Relaxed structures: Sn2Ge3Si3

A uniaxial stress strained Sn2Ge3Si3 along [001]. Positive strain is tensile. Indices refer to the conventional cell of the ordered crystal (Cm). The atoms and the rest of the lattice relaxed, so that the only stress is the imposed one.

Sn2Ge3Si3 (Cm), relaxed in r2SCAN (VASP):
{"group": "Cm", "cell": {"a": 13.676, "b": 4.076, "c": 7.141, "beta": 100.02}, "sites": [["Ge", "2a", 0.0596, 0.5, 0.1824], ["Ge", "2a", 0.3081, 0.5, 0.9473], ["Ge", "2a", 0.3755, 0, 0.1122], ["Si", "2a", 0.0769, 0, 0.6954], ["Si", "2a", 0.1123, 0, 0.3724], ["Si", "2a", 0.1287, 0.5, 0.8757], ["Sn", "2a", 0.303, 0, 0.4203], ["Sn", "2a", 0.3858, 0.5, 0.6445]]}

Sn2Ge3Si3 (Cm), relaxed in LDA (SIESTA):
{"group": "Cm", "cell": {"a": 13.632, "b": 4.044, "c": 7.133, "beta": 99.97}, "sites": [["Ge", "2a", 0.0604, 0.5, 0.182], ["Ge", "2a", 0.3074, 0.5, 0.9467], ["Ge", "2a", 0.376, 0, 0.1129], ["Si", "2a", 0.0773, 0, 0.6947], ["Si", "2a", 0.1121, 0, 0.373], ["Si", "2a", 0.1279, 0.5, 0.8752], ["Sn", "2a", 0.3026, 0, 0.4199], ["Sn", "2a", 0.3863, 0.5, 0.6456]]}

Sn2Ge3Si3 (Cm), -0.8% uniaxial strain along [001], relaxed in r2SCAN (VASP):
{"group": "Cm", "cell": {"a": 13.702, "b": 4.086, "c": 7.078, "beta": 100.06}, "sites": [["Ge", "2a", 0.1245, 0.5, 0.8881], ["Ge", "2a", 0.192, 0, 0.0523], ["Ge", "2a", 0.4408, 0, 0.8178], ["Si", "2a", 0.371, 0, 0.1244], ["Si", "2a", 0.3873, 0.5, 0.6282], ["Si", "2a", 0.4234, 0.5, 0.3045], ["Sn", "2a", 0.114, 0, 0.3563], ["Sn", "2a", 0.1971, 0.5, 0.5785]]}

Sn2Ge3Si3 (Cm), -0.8% uniaxial strain along [001], relaxed in PBE (GPAW):
{"group": "Cm", "cell": {"a": 13.871, "b": 4.113, "c": 7.18, "beta": 100.0}, "sites": [["Ge", "2a", 0.1243, 0.5, 0.8876], ["Ge", "2a", 0.1927, 0, 0.0537], ["Ge", "2a", 0.4399, 0, 0.8173], ["Si", "2a", 0.3718, 0, 0.1256], ["Si", "2a", 0.3874, 0.5, 0.6262], ["Si", "2a", 0.4229, 0.5, 0.3048], ["Sn", "2a", 0.1132, 0, 0.3552], ["Sn", "2a", 0.1978, 0.5, 0.5797]]}

Sn2Ge3Si3 (Cm), -0.8% uniaxial strain along [001], relaxed in r2SCAN+rVV10 (VASP):
{"group": "Cm", "cell": {"a": 13.687, "b": 4.078, "c": 7.069, "beta": 100.05}, "sites": [["Ge", "2a", 0.1244, 0.5, 0.888], ["Ge", "2a", 0.192, 0, 0.052], ["Ge", "2a", 0.4408, 0, 0.8181], ["Si", "2a", 0.371, 0, 0.1246], ["Si", "2a", 0.3877, 0.5, 0.6283], ["Si", "2a", 0.423, 0.5, 0.3045], ["Sn", "2a", 0.1141, 0, 0.3561], ["Sn", "2a", 0.197, 0.5, 0.5784]]}

Sn2Ge3Si3 (Cm), -0.8% uniaxial strain along [001], relaxed in LDA (SIESTA):
{"group": "Cm", "cell": {"a": 13.63, "b": 4.07, "c": 7.068, "beta": 100.06}, "sites": [["Ge", "2a", 0.1242, 0.5, 0.8877], ["Ge", "2a", 0.1924, 0, 0.0526], ["Ge", "2a", 0.4399, 0, 0.8179], ["Si", "2a", 0.3719, 0, 0.125], ["Si", "2a", 0.3878, 0.5, 0.628], ["Si", "2a", 0.4229, 0.5, 0.3045], ["Sn", "2a", 0.1137, 0, 0.3559], ["Sn", "2a", 0.1973, 0.5, 0.5784]]}

Sn2Ge3Si3 (Cm), +0.8% uniaxial strain along [001], relaxed in r2SCAN (VASP):
{"group": "Cm", "cell": {"a": 13.654, "b": 4.068, "c": 7.192, "beta": 99.97}, "sites": [["Ge", "2a", 0.0599, 0.5, 0.1824], ["Ge", "2a", 0.3081, 0.5, 0.947], ["Ge", "2a", 0.3755, 0, 0.1126], ["Si", "2a", 0.0771, 0, 0.695], ["Si", "2a", 0.1122, 0, 0.3727], ["Si", "2a", 0.1285, 0.5, 0.8755], ["Sn", "2a", 0.3032, 0, 0.4198], ["Sn", "2a", 0.3856, 0.5, 0.6451]]}

Sn2Ge3Si3 (Cm), +0.8% uniaxial strain along [001], relaxed in PBE (GPAW):
{"group": "Cm", "cell": {"a": 13.834, "b": 4.09, "c": 7.296, "beta": 99.9}, "sites": [["Ge", "2a", 0.0605, 0.5, 0.1827], ["Ge", "2a", 0.3073, 0.5, 0.9459], ["Ge", "2a", 0.3757, 0, 0.1131], ["Si", "2a", 0.0771, 0, 0.6943], ["Si", "2a", 0.1125, 0, 0.3747], ["Si", "2a", 0.1278, 0.5, 0.8743], ["Sn", "2a", 0.3027, 0, 0.419], ["Sn", "2a", 0.3862, 0.5, 0.6461]]}

Sn2Ge3Si3 (Cm), +0.8% uniaxial strain along [001], relaxed in r2SCAN+rVV10 (VASP):
{"group": "Cm", "cell": {"a": 13.64, "b": 4.059, "c": 7.183, "beta": 99.97}, "sites": [["Ge", "2a", 0.0599, 0.5, 0.1821], ["Ge", "2a", 0.3081, 0.5, 0.9474], ["Ge", "2a", 0.3757, 0, 0.1126], ["Si", "2a", 0.0773, 0, 0.695], ["Si", "2a", 0.1119, 0, 0.3726], ["Si", "2a", 0.1284, 0.5, 0.8755], ["Sn", "2a", 0.3033, 0, 0.4197], ["Sn", "2a", 0.3855, 0.5, 0.6453]]}

Sn2Ge3Si3 (Cm), +0.8% uniaxial strain along [001], relaxed in LDA (SIESTA):
{"group": "Cm", "cell": {"a": 13.619, "b": 4.029, "c": 7.182, "beta": 99.88}, "sites": [["Ge", "2a", 0.0606, 0.5, 0.1819], ["Ge", "2a", 0.3073, 0.5, 0.9465], ["Ge", "2a", 0.3761, 0, 0.1132], ["Si", "2a", 0.0774, 0, 0.6942], ["Si", "2a", 0.1121, 0, 0.3735], ["Si", "2a", 0.1277, 0.5, 0.875], ["Sn", "2a", 0.3027, 0, 0.4192], ["Sn", "2a", 0.3862, 0.5, 0.6465]]}

Sn2Ge3Si3 (Cm), +1.6% uniaxial strain along [001], relaxed in r2SCAN (VASP):
{"group": "Cm", "cell": {"a": 13.634, "b": 4.06, "c": 7.25, "beta": 99.94}, "sites": [["Ge", "2a", 0.0601, 0.5, 0.1824], ["Ge", "2a", 0.3082, 0.5, 0.947], ["Ge", "2a", 0.3755, 0, 0.1129], ["Si", "2a", 0.077, 0, 0.6946], ["Si", "2a", 0.1122, 0, 0.3729], ["Si", "2a", 0.1283, 0.5, 0.8753], ["Sn", "2a", 0.3035, 0, 0.4194], ["Sn", "2a", 0.3852, 0.5, 0.6455]]}

Sn2Ge3Si3 (Cm), +1.6% uniaxial strain along [001], relaxed in PBE (GPAW):
{"group": "Cm", "cell": {"a": 13.814, "b": 4.079, "c": 7.353, "beta": 99.85}, "sites": [["Ge", "2a", 0.0608, 0.5, 0.1827], ["Ge", "2a", 0.3074, 0.5, 0.9457], ["Ge", "2a", 0.3757, 0, 0.1134], ["Si", "2a", 0.0772, 0, 0.6939], ["Si", "2a", 0.1125, 0, 0.3751], ["Si", "2a", 0.1276, 0.5, 0.8741], ["Sn", "2a", 0.303, 0, 0.4184], ["Sn", "2a", 0.3859, 0.5, 0.6466]]}

Sn2Ge3Si3 (Cm), +1.6% uniaxial strain along [001], relaxed in r2SCAN+rVV10 (VASP):
{"group": "Cm", "cell": {"a": 13.621, "b": 4.049, "c": 7.24, "beta": 99.93}, "sites": [["Ge", "2a", 0.0601, 0.5, 0.1821], ["Ge", "2a", 0.3081, 0.5, 0.9471], ["Ge", "2a", 0.3757, 0, 0.1129], ["Si", "2a", 0.0773, 0, 0.6946], ["Si", "2a", 0.1119, 0, 0.3729], ["Si", "2a", 0.1282, 0.5, 0.8754], ["Sn", "2a", 0.3036, 0, 0.4192], ["Sn", "2a", 0.3851, 0.5, 0.6458]]}

Sn2Ge3Si3 (Cm), +1.6% uniaxial strain along [001], relaxed in LDA (SIESTA):
{"group": "Cm", "cell": {"a": 13.596, "b": 4.019, "c": 7.239, "beta": 99.82}, "sites": [["Ge", "2a", 0.0609, 0.5, 0.1819], ["Ge", "2a", 0.3073, 0.5, 0.9464], ["Ge", "2a", 0.3761, 0, 0.1136], ["Si", "2a", 0.0774, 0, 0.6937], ["Si", "2a", 0.112, 0, 0.3739], ["Si", "2a", 0.1274, 0.5, 0.8749], ["Sn", "2a", 0.303, 0, 0.4187], ["Sn", "2a", 0.3859, 0.5, 0.647]]}

Sn2Ge3Si3 (Cm), +1.6% uniaxial strain along [001], other dimensions held, relaxed in r2SCAN (VASP):
{"group": "Cm", "cell": {"a": 13.684, "b": 4.078, "c": 7.25, "beta": 100.17}, "sites": [["Ge", "2a", 0.06, 0.5, 0.1824], ["Ge", "2a", 0.3083, 0.5, 0.9468], ["Ge", "2a", 0.3754, 0, 0.113], ["Si", "2a", 0.0769, 0, 0.6946], ["Si", "2a", 0.1123, 0, 0.3729], ["Si", "2a", 0.1284, 0.5, 0.8753], ["Sn", "2a", 0.3035, 0, 0.4195], ["Sn", "2a", 0.3852, 0.5, 0.6454]]}

Sn2Ge3Si3 (Cm), +1.6% uniaxial strain along [001], other dimensions held, relaxed in PBE (GPAW):
{"group": "Cm", "cell": {"a": 13.859, "b": 4.102, "c": 7.353, "beta": 100.11}, "sites": [["Ge", "2a", 0.0607, 0.5, 0.1829], ["Ge", "2a", 0.3075, 0.5, 0.9457], ["Ge", "2a", 0.3756, 0, 0.1134], ["Si", "2a", 0.077, 0, 0.6939], ["Si", "2a", 0.1126, 0, 0.375], ["Si", "2a", 0.1277, 0.5, 0.8741], ["Sn", "2a", 0.3031, 0, 0.4186], ["Sn", "2a", 0.3859, 0.5, 0.6464]]}

Sn2Ge3Si3 (Cm), +1.6% uniaxial strain along [001], other dimensions held, relaxed in r2SCAN+rVV10 (VASP):
{"group": "Cm", "cell": {"a": 13.669, "b": 4.068, "c": 7.24, "beta": 100.17}, "sites": [["Ge", "2a", 0.06, 0.5, 0.1822], ["Ge", "2a", 0.3082, 0.5, 0.9471], ["Ge", "2a", 0.3756, 0, 0.1129], ["Si", "2a", 0.0771, 0, 0.6947], ["Si", "2a", 0.112, 0, 0.3729], ["Si", "2a", 0.1283, 0.5, 0.8753], ["Sn", "2a", 0.3036, 0, 0.4193], ["Sn", "2a", 0.3851, 0.5, 0.6456]]}

Sn2Ge3Si3 (Cm), +1.6% uniaxial strain along [001], other dimensions held, relaxed in LDA (SIESTA):
{"group": "Cm", "cell": {"a": 13.629, "b": 4.051, "c": 7.239, "beta": 100.15}, "sites": [["Ge", "2a", 0.0608, 0.5, 0.1821], ["Ge", "2a", 0.3076, 0.5, 0.9464], ["Ge", "2a", 0.3758, 0, 0.1135], ["Si", "2a", 0.0772, 0, 0.694], ["Si", "2a", 0.1122, 0, 0.3737], ["Si", "2a", 0.1275, 0.5, 0.8749], ["Sn", "2a", 0.3033, 0, 0.4192], ["Sn", "2a", 0.3856, 0.5, 0.6463]]}
